LiV6O15F (Amm2)

The starting structure is that of NaNb6O15F (Amm2), with Nb replaced by V, and Na replaced by Li.

Method
VASP relaxed the atoms and the lattice in PBE+U, with PBE PAW potentials (Li_sv, O, F, V_pv), a 520 eV cutoff, Gaussian smearing of 0.05 eV, U = 3.25 eV on V d and 6×3×3 k-points along the computed cell's own vectors. r2SCAN was run once at that geometry, with no U, from the same starting spins. The spins are collinear and spin–orbit coupling is left out, so no moment has an orbital part. An atom's moment is the part within a sphere round it, so the atoms' moments needn't add up to the cell's.

Computing times, on virtual CPUs of a shared server
Method | k-points | Work | Runs | Total CPU time
PBE+U (VASP) | 6×3×3 | 1 cell of 23 atoms, relaxed | 17 | 9.2 h
r2SCAN (VASP) | 6×3×3 | 1 cell of 23 atoms, fixed geometry | 1 | 1.9 h
A total includes any relaxation, mostly from another method's geometry, and further runs for band edges, spin states, other properties or references, whose cells and meshes can differ.

A machine-learned potential finds that the relaxed structure, once disturbed, distorts and gains about 45 meV per atom or more. The atoms moved far, or the cell changed much in shape, as it relaxed. So its bonds may not be those of the starting structure. The PBE+U formation energy is against the pure elements, each relaxed by the same method but with no U on V. It includes the fitted corrections of Wang et al. (2021) that the Materials Project uses: −0.687 eV for each O, −0.462 eV for each F and −1.700 eV for each V. In a test on known compounds, such values lay typically 0.05 eV per atom from measured enthalpies, and over 0.18 in one case of ten. It doesn't show whether the crystal is stable against other compounds.

Structure
The crystal is orthorhombic, Amm2 (No. 38), with a = 3.634 Å, b = 10.089 Å, c = 15.563 Å. These and the sites are of the conventional cell, and the computed one has 23 atoms.

Element | Site | Position | Spin moment in PBE+U (μB) | Spin moment in r2SCAN (μB)
Li | 2b | 1/2, 0, 0.5134 | 0.00 | 0.00
O | 4e | 1/2, 0.1670, 0.1874 | 0.00 | 0.00
O | 2a | 0, 0, 0.4714 | 0.00 | 0.00
O | 2a | 0, 0, 0.1153 | 0.00 | 0.00
O | 4d | 0, 0.1425, 0.3188 | 0.00 | 0.00
O | 4d | 0, 0.2521, 0.0692 | 0.00 | 0.00
O | 2b | 1/2, 0, 0.8157 | 0.00 | 0.00
O | 4e | 1/2, 0.1809, 0.4469 | 0.00 | 0.00
O | 4d | 0, 0.3643, 0.2211 | 0.00 | 0.00
O | 4d | 0, 0.3736, 0.4196 | 0.00 | 0.00
F | 2b | 1/2, 0, 0.0104 | 0.00 | 0.00
V | 4d | 0, 0.1907, 0.1672 | 0.00 | 0.00
V | 4d | 0, 0.1709, 0.4218 | 0.00 | 0.00
V | 2a | 0, 0, 0.7879 | 0.00 | 0.00
V | 2a | 0, 0, 0.9942 | 0.00 | 0.00

Results
Property | Method and value
Net spin moment of the 23-atom cell | PBE+U gives 0.00 μB, r2SCAN gives 0.00 μB
Formation energy | PBE+U gives −2.231 eV/atom
Volume | PBE+U gives 12.40 Å³ per atom

In PBE+U the state given has no atom with a moment of 0.1 μB or more, and a gap at the computed k-points. Its spins started with sizes of 3 μB on V. The crystal was first relaxed from a start with parallel spins, and two other patterns of signs were then tried at that geometry. Both ended with much the same moments as the first. An order that wasn't tried may lie lower. The relaxation kept the symmetry of the atoms and their starting spins. Any distortions of under 0.02 Å were then averaged out.